Relaxed structures: FeNiSn2

Hydrostatic pressure was applied to FeNiSn2. The atoms and the lattice relaxed at each pressure.

FeNiSn2 (P6/mmm), spin-polarized, relaxed in PBEsol (VASP):
{"group": "P6/mmm", "cell": {"a": 5.22, "c": 8.619}, "sites": [["Fe", "3g", 0, 0.5, 0.5], ["Ni", "3f", 0, 0.5, 0], ["Sn", "1a", 0, 0, 0], ["Sn", "1b", 0, 0, 0.5], ["Sn", "4h", "1/3", "2/3", 0.247]]}

FeNiSn2 (P6/mmm), at 3 GPa, spin-polarized, relaxed in PBEsol (VASP):
{"group": "P6/mmm", "cell": {"a": 5.182, "c": 8.549}, "sites": [["Fe", "3g", 0, 0.5, 0.5], ["Ni", "3f", 0, 0.5, 0], ["Sn", "1a", 0, 0, 0], ["Sn", "1b", 0, 0, 0.5], ["Sn", "4h", "1/3", "2/3", 0.2472]]}

FeNiSn2 (P6/mmm), at 6 GPa, spin-polarized, relaxed in PBEsol (VASP):
{"group": "P6/mmm", "cell": {"a": 5.147, "c": 8.487}, "sites": [["Fe", "3g", 0, 0.5, 0.5], ["Ni", "3f", 0, 0.5, 0], ["Sn", "1a", 0, 0, 0], ["Sn", "1b", 0, 0, 0.5], ["Sn", "4h", "1/3", "2/3", 0.2475]]}

FeNiSn2 (P6/mmm), at 12 GPa, spin-polarized, relaxed in PBEsol (VASP):
{"group": "P6/mmm", "cell": {"a": 5.089, "c": 8.376}, "sites": [["Fe", "3g", 0, 0.5, 0.5], ["Ni", "3f", 0, 0.5, 0], ["Sn", "1a", 0, 0, 0], ["Sn", "1b", 0, 0, 0.5], ["Sn", "4h", "1/3", "2/3", 0.2479]]}
